Crystal record: AgBi3Te4 (I4/mmm)

This crystal was derived from AgSb3Te4 (I4/mmm) by replacing Sb by Bi.

Structure relaxed by r2SCAN in our DFT code. Relaxed separately: the hybrid HSE06 (our DFT code), PBEsol (our DFT code) and the machine-learned potential MACE-MPA-0.

Computing times, on virtual CPUs of a shared Intel Xeon server
Method | k-points | One run
r2SCAN (our DFT code) | 8×8×8 | 2.9 min on 1 CPU
r2SCAN (VASP) | 8×8×8 | not given
PBEsol (our DFT code) | 8×8×8 | 1.9 min on 1 CPU
OFR2 (VASP) | 8×8×8 | not given
r2SCAN+D3(BJ)-ATM (our DFT code) | 8×8×8 | 1.8 min on 1 CPU
HISS (our DFT code) | 7×7×7 | 58 s on 16 CPUs
HSE06 (our DFT code) | 7×7×7 | 54 s on 16 CPUs
MACE-MPA-0 | n/a | under 1 s on 1 CPU
One run is the wall time to compute the 8-atom cell from scratch, at fixed geometry with those k-points, plus any analysis of its bands, orbitals and charges, which differs between methods.

A machine-learned potential finds that this structure, once disturbed, distorts and gains at least 25 meV per atom. HSE06 tends to make a metal's bands too wide and its moments too large, so a GGA is often nearer to measurement. The density of states is a broadened average over interpolated bands, and can be 20% or more from the value at the Fermi level itself.

Property | Method and value
Formation energy (eV/atom) | r2SCAN gives −0.094, HSE06 gives −0.106, PBEsol gives −0.076, MACE-MPA-0 gives −0.135
Volume per atom (Å³) | r2SCAN gives 31.95, HSE06 gives 31.58, PBEsol gives 30.67, MACE-MPA-0 gives 32.73
Bulk modulus (GPa) | MACE-MPA-0 gives 38
Density of states within 0.4 eV of E_F (states/eV per atom) | r2SCAN gives 0.48, HSE06 gives 0.42, PBEsol gives 0.50

It has no band gap in r2SCAN, and the states at the Fermi level are mainly Bi p. It has none in HISS or HSE06 either.

At 0 K, PBEsol finds a vibration that is very soft or unstable.

The crystal is tetragonal (I4/mmm). Its primitive cell in POSCAR format:
AgBi3Te4
1.0
-3.1985 3.1985 6.2464
3.1985 -3.1985 6.2464
3.1985 3.1985 -6.2464
Ag Bi Te
1 3 4
Direct
0 0 0
0.5 0.5 0
0.75 0.25 0.5
0.25 0.75 0.5
0.5 0 0.5
0 0.5 0.5
0.2452 0.2452 0
0.7548 0.7548 0